Relaxed structures: KUCuS3

A uniaxial stress strained KUCuS3 along [001]. Positive strain is tensile. The atoms and the rest of the lattice relaxed, so that the only stress is the imposed one.

KUCuS3 (Cmcm), spin-polarized, relaxed in PBEsol:
{"group": "Cmcm", "cell": {"a": 3.88, "b": 13.883, "c": 10.106}, "sites": [["Cu", "4c", 0, 0.4678, 0.25], ["K", "4c", 0, 0.2565, 0.75], ["S", "4c", 0, 0.0625, 0.25], ["S", "8f", 0, 0.3758, 0.0634], ["U", "4a", 0, 0, 0]]}

KUCuS3 (Cmcm), +0.5% uniaxial strain along [001], spin-polarized, relaxed in PBEsol:
{"group": "Cmcm", "cell": {"a": 3.878, "b": 13.858, "c": 10.156}, "sites": [["Cu", "4c", 0, 0.4673, 0.25], ["K", "4c", 0, 0.2567, 0.75], ["S", "4c", 0, 0.062, 0.25], ["S", "8f", 0, 0.3756, 0.0636], ["U", "4a", 0, 0, 0]]}

KUCuS3 (Cmcm), +1% uniaxial strain along [001], spin-polarized, relaxed in PBEsol:
{"group": "Cmcm", "cell": {"a": 3.877, "b": 13.833, "c": 10.207}, "sites": [["Cu", "4c", 0, 0.467, 0.25], ["K", "4c", 0, 0.2567, 0.75], ["S", "4c", 0, 0.0614, 0.25], ["S", "8f", 0, 0.3755, 0.0639], ["U", "4a", 0, 0, 0]]}

KUCuS3 (Cmcm), +1.5% uniaxial strain along [001], spin-polarized, relaxed in PBEsol:
{"group": "Cmcm", "cell": {"a": 3.876, "b": 13.808, "c": 10.257}, "sites": [["Cu", "4c", 0, 0.4666, 0.25], ["K", "4c", 0, 0.2568, 0.75], ["S", "4c", 0, 0.061, 0.25], ["S", "8f", 0, 0.3754, 0.0642], ["U", "4a", 0, 0, 0]]}

KUCuS3 (Cmcm), +1.5% uniaxial strain along [001], other dimensions held, spin-polarized, relaxed in PBEsol:
{"group": "Cmcm", "cell": {"a": 3.88, "b": 13.883, "c": 10.257}, "sites": [["Cu", "4c", 0, 0.4671, 0.25], ["K", "4c", 0, 0.2567, 0.75], ["S", "4c", 0, 0.061, 0.25], ["S", "8f", 0, 0.3761, 0.0644], ["U", "4a", 0, 0, 0]]}
